Relaxed structures: InBiGaAlSb4

Films of InBiGaAlSb4 with (100) faces were cut to different thicknesses. Each has the bulk's composition, and bare surfaces. The in-plane lattice was held at the bulk's, and all atoms relaxed.

InBiGaAlSb4 (I-4), relaxed in PBEsol (VASP):
{"group": "I-4", "cell": {"a": 6.384, "c": 13.192}, "sites": [["Al", "2b", 0, 0, 0.5], ["Bi", "2d", 0, 0.5, 0.75], ["Ga", "2a", 0, 0, 0], ["In", "2c", 0, 0.5, 0.25], ["Sb", "8g", 0.2352, 0.2627, 0.11]]}

The (100) surface of InBiGaAlSb4 (I-4), 6.4 Å film, relaxed in PBEsol (VASP):
16
Lattice="13.1922 0 0 0 6.3843 0 0 0 19.2127" pbc="T T F"
Sb 2.253 3.973 6.539
Sb 4.572 2.369 6.741
In 3.323 6.366 7.618
Bi 10.333 2.129 7.975
Al 1 3.259 8.754
Ga 5.025 2.719 9.352
Sb 1.289 0.748 9.54
Sb 11.782 4.181 9.52
Sb 7.885 2.444 9.672
Sb 5.186 5.395 9.693
Ga 11.621 0.473 9.86
Al 7.596 6.317 10.458
Bi 3.737 1.063 11.238
In 9.919 3.21 11.594
Sb 11.168 0.823 12.472
Sb 8.849 5.603 12.674

The (100) surface of InBiGaAlSb4 (I-4), 9.6 Å film, relaxed in PBEsol (VASP):
24
Lattice="13.1922 0 0 0 6.3843 0 0 0 22.4017" pbc="T T F"
Sb 4.168 2.027 6.611
Sb 1.935 3.851 6.598
Bi 10.779 0.72 7.849
In 3.139 6.077 7.994
Al 13.065 2.882 8.286
Ga 5.877 2.683 8.531
Sb 8.306 1.612 9.406
Sb 11.664 4.873 9.635
Sb 1.523 1.353 9.686
Sb 5.287 5 9.666
Al 7.056 0 11.201
Ga 13.142 0 11.201
Bi 3.402 3.192 11.201
In 9.819 3.192 11.201
Sb 5.287 1.385 12.735
Sb 1.523 5.031 12.716
Sb 11.664 1.511 12.766
Sb 8.306 4.772 12.996
Ga 5.877 3.702 13.871
Al 13.065 3.503 14.116
In 3.139 0.308 14.408
Bi 10.779 5.665 14.553
Sb 1.935 2.533 15.804
Sb 4.168 4.358 15.791

The (100) surface of InBiGaAlSb4 (I-4), 12.8 Å film, relaxed in PBEsol (VASP):
32
Lattice="13.1922 0 0 0 6.3843 0 0 0 25.5908" pbc="T T F"
Sb 4.197 2.122 6.805
Sb 2 3.914 6.757
In 3.101 6.19 8.06
Bi 11.542 0.085 8.239
Ga 5.647 2.922 8.843
Sb 7.665 1.307 9.145
Al 0.891 3.293 9.072
Sb 0.858 0.695 9.593
Sb 4.897 5.157 9.995
Sb 11.832 4.293 10.135
In 10.216 1.921 10.193
Bi 2.96 3.333 11.219
Al 6.647 0.262 11.365
Ga 13.161 5.868 11.874
Sb 8.401 4.74 12.125
Sb 11.523 1.39 12.73
Sb 4.926 1.802 12.861
Sb 1.804 4.837 13.466
Ga 6.565 3.708 13.717
Al 0.051 2.93 14.225
Bi 9.556 6.243 14.371
In 3.619 1.271 15.398
Sb 5.236 5.283 15.456
Sb 11.493 4.419 15.596
Sb 7.454 2.497 15.998
Sb 1.069 1.885 16.446
Al 7.487 6.283 16.519
Ga 12.243 0.27 16.748
Bi 4.946 3.107 17.352
In 9.697 3.386 17.53
Sb 10.793 1.07 18.785
Sb 8.596 5.663 18.834

The (100) surface of InBiGaAlSb4 (I-4), 15.9 Å film, relaxed in PBEsol (VASP):
40
Lattice="13.1922 0 0 0 6.3843 0 0 0 28.7798" pbc="T T F"
Sb 2.135 3.824 6.588
Sb 4.344 2.063 6.847
In 3.209 6.075 7.913
Bi 11.363 0.379 8.143
Al 0.885 3.444 8.929
Ga 5.814 2.658 8.963
Sb 0.841 0.776 9.2
Sb 8.073 1.241 9.315
Sb 11.707 4.475 9.889
Sb 4.947 4.992 9.915
In 9.573 2.924 11.03
Bi 2.956 3.169 11.083
Al 6.697 0.072 11.314
Ga 13.035 6.191 11.461
Sb 11.68 1.773 12.637
Sb 5.112 1.655 12.782
Sb 8.077 4.662 12.751
Sb 1.567 4.872 13.008
In 3.521 0 14.39
Bi 9.961 0 14.39
Ga 6.562 3.192 14.39
Al 13.172 3.192 14.39
Sb 1.567 1.512 15.771
Sb 8.077 1.722 16.029
Sb 5.112 4.729 15.998
Sb 11.68 4.611 16.143
Ga 13.035 0.194 17.319
Al 6.697 6.312 17.465
Bi 2.956 3.215 17.697
In 9.573 3.46 17.749
Sb 4.947 1.392 18.865
Sb 11.707 1.909 18.891
Sb 8.073 5.144 19.464
Sb 0.841 5.608 19.58
Ga 5.814 3.726 19.817
Al 0.885 2.94 19.851
Bi 11.363 6.005 20.637
In 3.209 0.309 20.866
Sb 4.344 4.321 21.933
Sb 2.135 2.56 22.192
